Tm2CrPtGe2 (Pmmn)

The starting structure is that of PrPtGe (Pmmn), with Pr replaced by Tm, and the Pt on one of its sites replaced by Cr.

Method
VASP relaxed the atoms and the lattice in PBE, with PBE PAW potentials (Cr_pv, Ge_d, Tm_3, Pt), a 520 eV cutoff, Gaussian smearing of 0.1 eV and 6×2×4 k-points along the computed cell's own vectors. The spins are collinear and spin–orbit coupling is left out, so no moment has an orbital part. An atom's moment is the part within a sphere round it, so the atoms' moments needn't add up to the cell's. In a test, such moments on V to Ni lay typically 0.2 to 0.4 μB from measured ordered moments. In a test, a search of spin orders like the one below ended with antiparallel spins for three in four known antiferromagnets, and with parallel ones for seven in eight ferromagnets.

Computing times, on virtual CPUs of a shared Intel Xeon server
Method | k-points | Work | Runs | Total CPU time
PBE (VASP) | 6×2×4 | 1 cell of 24 atoms, relaxed | 9 | 24 h
A total includes any relaxation, mostly from another method's geometry, and further runs for band edges, spin states, other properties or references, whose cells and meshes can differ.

The 4f electrons of Tm are frozen in the core, as in Tm³⁺, so no computed moment includes theirs. By Hund's rules the free ion has 7 μB, from spin and orbit together, and a crystal's field can lower that. The PBE formation energy is against the pure elements, each relaxed by the same method, and has no fitted corrections. In a test on known compounds, such values lay typically 0.05 eV per atom from measured enthalpies, and over 0.18 in one case of ten. It doesn't show whether the crystal is stable against other compounds.

Structure
The crystal is orthorhombic (Pmmn). Its 24-atom cell in JSON:
{"lattice_angstrom": [[4.2831, 0.0, 0.0], [0.0, 13.9729, 0.0], [0.0, 0.0, 7.7045]], "species": ["Cr", "Cr", "Cr", "Cr", "Ge", "Ge", "Ge", "Ge", "Ge", "Ge", "Ge", "Ge", "Tm", "Tm", "Tm", "Tm", "Tm", "Tm", "Tm", "Tm", "Pt", "Pt", "Pt", "Pt"], "fractional": [[0.5, 0.1757, 0.561], [0.0, 0.3243, 0.439], [0.5, 0.8243, 0.561], [0.0, 0.6757, 0.439], [0.5, 0.64, 0.6064], [0.0, 0.86, 0.3936], [0.5, 0.36, 0.6064], [0.0, 0.14, 0.3936], [0.5, 0.1003, 0.8758], [0.0, 0.3997, 0.1242], [0.5, 0.8997, 0.8758], [0.0, 0.6003, 0.1242], [0.5, 0.7558, 0.1908], [0.0, 0.7442, 0.8092], [0.5, 0.2442, 0.1908], [0.0, 0.2558, 0.8092], [0.5, 0.0, 0.2619], [0.0, 0.5, 0.7381], [0.5, 0.5, 0.3155], [0.0, 0.0, 0.6845], [0.5, 0.6052, 0.9397], [0.0, 0.8948, 0.0603], [0.5, 0.3948, 0.9397], [0.0, 0.1052, 0.0603]]}

Spin moments in μB, without the 4f electrons of Tm, in the same order of atoms:
PBE: 2.93 −2.93 −2.93 2.93 −0.01 0.01 0.01 −0.01 −0.04 0.04 0.04 −0.04 0.03 −0.03 −0.03 0.03 0.00 0.00 0.00 0.00 −0.01 0.01 0.01 −0.01

Results
Property | Method and value
Net spin moment of the 24-atom cell, without the 4f electrons of Tm | PBE gives 0.00 μB
Formation energy | PBE gives −0.737 eV/atom
Volume | PBE gives 19.21 Å³ per atom

In PBE the state given has antiparallel spins that cancel, and no gap or one of under 0.1 eV. Its spins started with sizes of 3 μB on Cr. The crystal was first relaxed from a start with parallel spins, and two other patterns of signs were then tried at that geometry. The lower lay 10 meV per atom of Cr below the first state, so it was relaxed in its turn and is the one given. The first had parallel spins, with a net moment of 12.84 μB for this cell. An order that wasn't tried may lie lower. The relaxation kept the symmetry of the atoms and their starting spins. Any distortions of under 0.02 Å were then averaged out.